Relaxed structures: GeSi5

Hydrostatic pressure was applied to GeSi5. The atoms and the lattice relaxed at each pressure.

GeSi5 (Pmma), relaxed in PBE (GPAW):
{"group": "Pmma", "cell": {"a": 11.718, "b": 3.904, "c": 5.513}, "sites": [["Ge", "2e", 0.25, 0, 0.3727], ["Si", "2f", 0.25, 0.5, 0.1144], ["Si", "4i", 0.0812, 0, 0.6269], ["Si", "4j", 0.0822, 0.5, 0.8729]]}

GeSi5 (Pmma), relaxed in AM05 (VASP):
{"group": "Pmma", "cell": {"a": 11.617, "b": 3.871, "c": 5.463}, "sites": [["Ge", "2e", 0.25, 0, 0.3729], ["Si", "2f", 0.25, 0.5, 0.1164], ["Si", "4i", 0.0817, 0, 0.6264], ["Si", "4j", 0.0824, 0.5, 0.8733]]}

GeSi5 (Pmma), at 1.5 GPa, relaxed in PBE (GPAW):
{"group": "Pmma", "cell": {"a": 11.652, "b": 3.882, "c": 5.481}, "sites": [["Ge", "2e", 0.25, 0, 0.3727], ["Si", "2f", 0.25, 0.5, 0.1145], ["Si", "4i", 0.0812, 0, 0.627], ["Si", "4j", 0.0822, 0.5, 0.873]]}

GeSi5 (Pmma), at 1.5 GPa, relaxed in r2SCAN (GPAW):
{"group": "Pmma", "cell": {"a": 11.583, "b": 3.859, "c": 5.45}, "sites": [["Ge", "2e", 0.25, 0, 0.3731], ["Si", "2f", 0.25, 0.5, 0.1162], ["Si", "4i", 0.0815, 0, 0.6266], ["Si", "4j", 0.0824, 0.5, 0.8733]]}

GeSi5 (Pmma), at 3 GPa, relaxed in PBE (GPAW):
{"group": "Pmma", "cell": {"a": 11.59, "b": 3.862, "c": 5.452}, "sites": [["Ge", "2e", 0.25, 0, 0.3728], ["Si", "2f", 0.25, 0.5, 0.1145], ["Si", "4i", 0.0812, 0, 0.627], ["Si", "4j", 0.0822, 0.5, 0.873]]}

GeSi5 (Pmma), at 3 GPa, relaxed in r2SCAN (GPAW):
{"group": "Pmma", "cell": {"a": 11.526, "b": 3.841, "c": 5.423}, "sites": [["Ge", "2e", 0.25, 0, 0.3731], ["Si", "2f", 0.25, 0.5, 0.1162], ["Si", "4i", 0.0815, 0, 0.6266], ["Si", "4j", 0.0824, 0.5, 0.8733]]}

GeSi5 (Pmma), at 4.5 GPa, relaxed in PBE (GPAW):
{"group": "Pmma", "cell": {"a": 11.533, "b": 3.843, "c": 5.424}, "sites": [["Ge", "2e", 0.25, 0, 0.3729], ["Si", "2f", 0.25, 0.5, 0.1145], ["Si", "4i", 0.0812, 0, 0.627], ["Si", "4j", 0.0822, 0.5, 0.873]]}

GeSi5 (Pmma), at 4.5 GPa, relaxed in AM05 (VASP):
{"group": "Pmma", "cell": {"a": 11.441, "b": 3.812, "c": 5.379}, "sites": [["Ge", "2e", 0.25, 0, 0.373], ["Si", "2f", 0.25, 0.5, 0.1165], ["Si", "4i", 0.0817, 0, 0.6264], ["Si", "4j", 0.0824, 0.5, 0.8733]]}

GeSi5 (Pmma), at 4.5 GPa, relaxed in r2SCAN (GPAW):
{"group": "Pmma", "cell": {"a": 11.473, "b": 3.823, "c": 5.398}, "sites": [["Ge", "2e", 0.25, 0, 0.3731], ["Si", "2f", 0.25, 0.5, 0.1162], ["Si", "4i", 0.0816, 0, 0.6267], ["Si", "4j", 0.0824, 0.5, 0.8733]]}
